Trigonal Ta4Co7Ag from first principles

The starting structure is that of TaCo2 (Fd-3m), with 1/8 of the Co replaced by Ag in one ordered arrangement.

Structure relaxed by r2SCAN in our DFT code. Also run on that structure: the hybrid HSE06 (our DFT code). Relaxed separately: PBEsol (our DFT code).

Computing times, on virtual CPUs of a shared AMD EPYC server
Method | k-points | One run
r2SCAN (our DFT code) | 8×8×8 | 1.9 min on 4 CPUs
r2SCAN (VASP) | 8×8×8 | not given
PBEsol (our DFT code) | 8×8×8 | 2.8 min on 2 CPUs
r2SCAN+rVV10 (our DFT code) | 8×8×8 | 1.9 min on 2 CPUs
HSE06 (our DFT code) | 8×8×8 | 2.8 min on 16 CPUs
HSEsol (our DFT code) | 8×8×8 | 2.8 min on 16 CPUs
PBEsol+DMFT (w2dynamics) | 8×8×8 | not given
One run is the wall time to compute the 12-atom cell from scratch, at fixed geometry with those k-points, plus any analysis of its bands, orbitals and charges, which differs between methods. DMFT's k-points and times are for primitive cells, which can have fewer atoms, and one run covers its bands and all the iterations of its loop.

r2SCAN tends to overstate a metal's moments. HSE06 tends to make a metal's bands too wide and its moments too large, so a GGA is often nearer to measurement. The density of states is a broadened average over interpolated bands, and can be 20% or more from the value at the Fermi level itself. The spins were started parallel, and another order may lie lower. The k-mesh alone can make changes of about 3% in the density of states, so its trend here is hardly resolved.

Property | r2SCAN | HSE06 | PBEsol
Formation energy (eV/atom) | 0.038 | n/a | −0.087
Spin moment per atom (μB) | 0.96 | 1.36 | 0.07
Volume per atom (Å³) | 13.45 | n/a | 12.82
Density of states within 0.4 eV of E_F (states/eV per atom) | 1.06 | 0.52 | 1.36
Highest phonon at Γ (cm⁻¹) | n/a | n/a | 387

It has no band gap in r2SCAN, and the states at the Fermi level are mainly Co d and Ta d. It has none in HSE06 or HSEsol either. Dynamical mean-field theory (PBEsol+DMFT in w2dynamics; U = 7.3 eV and J = 0.88 eV on Co d) describes the paramagnet at 600 K. Such results depend on U and J. The paramagnet is a Fermi liquid. It has a mass enhancement of 1.4 and no large unscreened d moment.

At 0 K, PBEsol finds it unstable, with imaginary vibration at the zone centre (down to 100i cm⁻¹). In r2SCAN it is unstable against its elements.

data_Ta4Co7Ag
_symmetry_space_group_name_H-M 'R-3m'
_symmetry_Int_Tables_number 166
_cell_length_a 4.765
_cell_length_b 4.765
_cell_length_c 24.63
_cell_angle_alpha 90
_cell_angle_beta 90
_cell_angle_gamma 120
loop_
_atom_site_label
_atom_site_fract_x
_atom_site_fract_y
_atom_site_fract_z
Co1 0.1652 0.3303 0.0803
Co2 0 0 0
Ag1 0 0 0.5
Ta1 0 0 0.195
Ta2 0 0 0.3127